Cs3Mn2F9 (P63/mmc)

The starting structure is that of Cs3Fe2F9 (P63/mmc), with Fe replaced by Mn.

VASP relaxed the atoms and the lattice in PBE+U, with PBE PAW potentials (F, Mn_pv, Cs_sv), a 520 eV cutoff, Gaussian smearing of 0.05 eV, U = 3.9 eV on Mn d and 4×4×2 k-points along the computed cell's own vectors. r2SCAN was run once at that geometry, with no U, from the same starting spins. The spins are collinear and spin–orbit coupling is left out, so no moment has an orbital part. An atom's moment is the part within a sphere round it, so the atoms' moments needn't add up to the cell's. In a test, such moments on V to Ni lay typically 0.2 to 0.4 μB from measured ordered moments. In a test, a search of spin orders like the one below ended with antiparallel spins for three in four known antiferromagnets, and with parallel ones for seven in eight ferromagnets.

Computing times, on virtual CPUs of a shared server
Method | k-points | Work | Runs | Total CPU time
PBE+U (VASP) | 4×4×2 | 1 cell of 28 atoms, relaxed | 5 | 2.9 h
r2SCAN (VASP) | 4×4×2 | 1 cell of 28 atoms, fixed geometry | 1 | 98 min
A total includes any relaxation, mostly from another method's geometry, and further runs for band edges, spin states, other properties or references, whose cells and meshes can differ.

A machine-learned potential finds that the relaxed structure, once disturbed, distorts and gains about 30 meV per atom or more. The PBE+U formation energy is against the pure elements, each relaxed by the same method but with no U on Mn. It includes the fitted corrections of Wang et al. (2021) that the Materials Project uses: −0.462 eV for each F and −1.668 eV for each Mn. In a test on known compounds, such values lay typically 0.05 eV per atom from measured enthalpies, and over 0.18 in one case of ten. It doesn't show whether the crystal is stable against other compounds.

The crystal is hexagonal, P63/mmc (No. 194), with a = 6.421 Å, c = 15.565 Å. These and the sites are of the conventional cell, and the computed one has 28 atoms.

Element | Site | Position | Spin moment in PBE+U (μB) | Spin moment in r2SCAN (μB)
F | 6h | 0.1305, 0.2610, 1/4 | −0.03 | 0.00
F | 12k | 0.3016, 0.1508, 0.0958 | −0.01 | 0.04
Mn | 4e | 0, 0, 0.1547 | 3.96 | 3.77
Cs | 2d | 2/3, 1/3, 1/4 | 0.00 | 0.00
Cs | 4f | 1/3, 2/3, 0.0617 | 0.00 | 0.00

Property | Method and value
Net spin moment of the 28-atom cell | PBE+U gives 16.00 μB, r2SCAN gives 16.00 μB
Formation energy | PBE+U gives −2.890 eV/atom
Volume | PBE+U gives 19.85 Å³ per atom

In PBE+U the state given has parallel spins, and a gap at the computed k-points. Its spins started with sizes of 5 μB on Mn. The crystal was first relaxed from a start with parallel spins, and two other patterns of signs were then tried at that geometry. The first state is the one given. The nearest other had antiparallel spins that cancel, and lay within 1 meV per atom of Mn of it, above or below. So small a difference leaves the true order open. The relaxation kept the symmetry of the atoms and their starting spins. Any distortions of under 0.02 Å were then averaged out.